Sn3Ge4Se4Te3 (R3m)

The starting structure is that of GeSe (Fm-3m), with 3/7 of the Ge replaced by Sn and 3/7 of the Se replaced by Te in one ordered arrangement.

How was it computed?
Structure relaxed by PBEsol in the program VASP. Relaxed separately: the machine-learned potential SevenNet-0.

Computing times, on virtual CPUs of a shared server
Method | k-points | One run
PBEsol (VASP) | 7×7×7 | 3.3 min on 8 CPUs
SevenNet-0 | n/a | under 1 s on 1 CPU
One run is the wall time to compute the 14-atom cell from scratch, at fixed geometry with those k-points, plus any analysis of its bands, orbitals and charges, which differs between methods.

Spin-orbit coupling is left out of the properties listed below, though the crystal holds Te.

What does the calculation predict?
Method | Band gap (eV) | Formation energy (eV/atom) | Volume per atom (Å³) | Bulk modulus (GPa)
PBEsol | 0.21 | −0.249 | 25.57 | n/a
SevenNet-0 | n/a | −0.267 | 28.03 | 34

The PBEsol gap is so narrow that the bands may be crossed or inverted.

What is known of its stability?
At 0 K, SevenNet-0 finds no imaginary vibration in a supercell of 56 atoms.

Where are the atoms?
The crystal is trigonal, R3m (No. 160, hexagonal axes), with a = 4.143 Å, c = 72.269 Å. Its sites are Ge 3a (0, 0, 0.7142), 3a (0, 0, 0.1446), 3a (0, 0, 0.5751), 3a (0, 0, 0.2837); Se 3a (0, 0, 0.3570), 3a (0, 0, 0.7875), 3a (0, 0, 0.4964), 3a (0, 0, 0.9267); Sn 3a (0, 0, 0.0021), 3a (0, 0, 0.4325), 3a (0, 0, 0.8568); Te 3a (0, 0, 0.0691), 3a (0, 0, 0.2157), 3a (0, 0, 0.6387). Sn has 3 Se at 2.86 to 3.09 and 3 Te at 3.02 to 3.23 Å.